Relaxed structures: NiH

The outermost plane of Ni on both faces of a (001) film of NiH was replaced by Li, V or Co. The film has 10 atoms in its cell. They relaxed, at the in-plane lattice that an earlier step gave it.

A (001) film of NiH, about 9 Å thick, relaxed in PBE (VASP):
10
Lattice="2.6307 0 0 0 2.6307 0 0 0 20.4456" pbc="T T F"
H 0 0 6.334
Ni 1.315 1.315 6.577
Ni 0 0 8.368
H 1.315 1.315 8.353
H 0 0 10.223
Ni 1.315 1.315 10.223
Ni 0 0 12.078
H 1.315 1.315 12.092
Ni 1.315 1.315 13.868
H 0 0 14.111

A (001) film of NiH, about 9 Å thick, with Li for the outermost Ni, relaxed in PBE (VASP):
10
Lattice="2.6307 0 0 0 2.6307 0 0 0 20.7858" pbc="T T F"
Li 1.315 1.315 6.681
H 0 0 6.809
Ni 0 0 8.514
H 1.315 1.315 8.622
H 0 0 10.393
Ni 1.315 1.315 10.393
H 1.315 1.315 12.163
Ni 0 0 12.272
H 0 0 13.977
Li 1.315 1.315 14.105

A (001) film of NiH, about 9 Å thick, with V for the outermost Ni, relaxed in PBE (VASP):
10
Lattice="2.6307 0 0 0 2.6307 0 0 0 20.7858" pbc="T T F"
H 0 0 5.856
V 1.315 1.315 6.602
Ni 0 0 8.457
H 1.315 1.315 8.573
H 0 0 10.393
Ni 1.315 1.315 10.393
H 1.315 1.315 12.213
Ni 0 0 12.329
V 1.315 1.315 14.184
H 0 0 14.929

A (001) film of NiH, about 9 Å thick, with Co for the outermost Ni, spin-polarized, relaxed in PBE (VASP):
10
Lattice="2.6307 0 0 0 2.6307 0 0 0 20.7858" pbc="T T F"
H 0 0 6.381
Co 1.315 1.315 6.746
Ni 0 0 8.507
H 1.315 1.315 8.541
H 0 0 10.393
Ni 1.315 1.315 10.393
H 1.315 1.315 12.245
Ni 0 0 12.278
Co 1.315 1.315 14.04
H 0 0 14.405
